Relaxed structures: Co7Al

Biaxial strain was applied to Co7Al in the (001) plane. Positive strain is tensile. The atoms and the rest of the lattice relaxed, so that the only stress is the imposed one.

Co7Al (Fm-3m), spin-polarized, relaxed in PBEsol (VASP):
{"group": "Fm-3m", "cell": {"a": 6.973}, "sites": [["Al", "4b", 0, 0, 0.5], ["Co", "4a", 0, 0, 0], ["Co", "24d", 0, 0.25, 0.25]]}

Co7Al (Fm-3m), spin-polarized, relaxed in AM05 (Quantum ESPRESSO):
{"group": "Fm-3m", "cell": {"a": 6.949}, "sites": [["Al", "4b", 0, 0, 0.5], ["Co", "4a", 0, 0, 0], ["Co", "24d", 0, 0.25, 0.25]]}

Co7Al (Fm-3m), +0.75% biaxial strain in the (001) plane, spin-polarized, relaxed in PBEsol (VASP):
{"group": "I4/mmm", "cell": {"a": 4.968, "c": 6.906}, "sites": [["Al", "2b", 0, 0, 0.5], ["Co", "2a", 0, 0, 0], ["Co", "4c", 0, 0.5, 0], ["Co", "8f", 0.25, 0.25, 0.25]]}

Co7Al (Fm-3m), +0.75% biaxial strain in the (001) plane, spin-polarized, relaxed in AM05 (Quantum ESPRESSO):
{"group": "I4/mmm", "cell": {"a": 4.951, "c": 6.884}, "sites": [["Al", "2b", 0, 0, 0.5], ["Co", "2a", 0, 0, 0], ["Co", "4c", 0, 0.5, 0], ["Co", "8f", 0.25, 0.25, 0.25]]}

Co7Al (Fm-3m), +1.5% biaxial strain in the (001) plane, spin-polarized, relaxed in PBEsol (VASP):
{"group": "I4/mmm", "cell": {"a": 5.005, "c": 6.835}, "sites": [["Al", "2b", 0, 0, 0.5], ["Co", "2a", 0, 0, 0], ["Co", "4c", 0, 0.5, 0], ["Co", "8f", 0.25, 0.25, 0.25]]}

Co7Al (Fm-3m), +1.5% biaxial strain in the (001) plane, spin-polarized, relaxed in AM05 (Quantum ESPRESSO):
{"group": "I4/mmm", "cell": {"a": 4.988, "c": 6.816}, "sites": [["Al", "2b", 0, 0, 0.5], ["Co", "2a", 0, 0, 0], ["Co", "4c", 0, 0.5, 0], ["Co", "8f", 0.25, 0.25, 0.25]]}

Co7Al (Fm-3m), +2.25% biaxial strain in the (001) plane, spin-polarized, relaxed in PBEsol (VASP):
{"group": "I4/mmm", "cell": {"a": 5.042, "c": 6.76}, "sites": [["Al", "2b", 0, 0, 0.5], ["Co", "2a", 0, 0, 0], ["Co", "4c", 0, 0.5, 0], ["Co", "8f", 0.25, 0.25, 0.25]]}

Co7Al (Fm-3m), +2.25% biaxial strain in the (001) plane, spin-polarized, relaxed in AM05 (Quantum ESPRESSO):
{"group": "I4/mmm", "cell": {"a": 5.024, "c": 6.746}, "sites": [["Al", "2b", 0, 0, 0.5], ["Co", "2a", 0, 0, 0], ["Co", "4c", 0, 0.5, 0], ["Co", "8f", 0.25, 0.25, 0.25]]}

Co7Al (Fm-3m), +2.25% biaxial strain in the (001) plane, other dimensions held, spin-polarized, relaxed in PBEsol (VASP):
{"group": "I4/mmm", "cell": {"a": 5.042, "c": 6.973}, "sites": [["Al", "2b", 0, 0, 0.5], ["Co", "2a", 0, 0, 0], ["Co", "4c", 0, 0.5, 0], ["Co", "8f", 0.25, 0.25, 0.25]]}

Co7Al (Fm-3m), +2.25% biaxial strain in the (001) plane, other dimensions held, spin-polarized, relaxed in AM05 (Quantum ESPRESSO):
{"group": "I4/mmm", "cell": {"a": 5.024, "c": 6.949}, "sites": [["Al", "2b", 0, 0, 0.5], ["Co", "2a", 0, 0, 0], ["Co", "4c", 0, 0.5, 0], ["Co", "8f", 0.25, 0.25, 0.25]]}
